Crystal record: Lu2Cu2Co2As3P (C2)

Lu2Cu2Co2As3P was built from LaCuCoP2 (I-4m2) by replacing La by Lu, then replacing 75% of the P by As in an ordered pattern.

Method
r2SCAN: meta-GGA DFT (VASP), gave the structure
SevenNet-l3i5: machine-learned potential, relaxed for itself

Computing times, on virtual CPUs of a shared Intel Xeon server
Method | k-points | One run
r2SCAN (VASP) | 6×7×7 | not given
r2SCAN (GPAW) | 6×7×7 | 9.9 min on 8 CPUs
SevenNet-l3i5 | n/a | under 1 s on 1 CPU
One run is the wall time to compute the 10-atom cell from scratch, at fixed geometry with those k-points, plus any analysis of its bands, orbitals and charges, which differs between methods.

A machine-learned potential finds that this structure, once disturbed, distorts and gains at least 6 meV per atom. The properties listed below are for a state with no moment on Co. The formation energy's elemental references include orthorhombic P. The density of states is a broadened average over interpolated bands, and can be 20% or more from the value at the Fermi level itself.

Structure
{"space_group": "C2 (No. 5)", "abc_angstrom": [5.514, 9.955, 5.567], "angles": [90, 90.46, 90], "sites": [["As", "2a", 0, 0.6164, 0], ["As", "2b", 0, 0.1273, 0.5], ["As", "2b", 0, 0.872, 0.5], ["P", "2a", 0, 0.3732, 0], ["Co", "4c", 0.239, 0.2545, 0.2365], ["Cu", "4c", 0.254, 0.7543, 0.237], ["Lu", "2a", 0, 0.9974, 0], ["Lu", "2b", 0, 0.4961, 0.5]]}

Stability
At 0 K, SevenNet-l3i5 finds a vibration that is very soft or unstable.

Properties
Property | r2SCAN | SevenNet-l3i5
Formation energy (eV/atom) | −0.573 | −0.590
Volume per atom (Å³) | 15.28 | 15.69
Density of states within 0.4 eV of E_F (states/eV per atom) | 0.39 | n/a

It has no band gap in r2SCAN.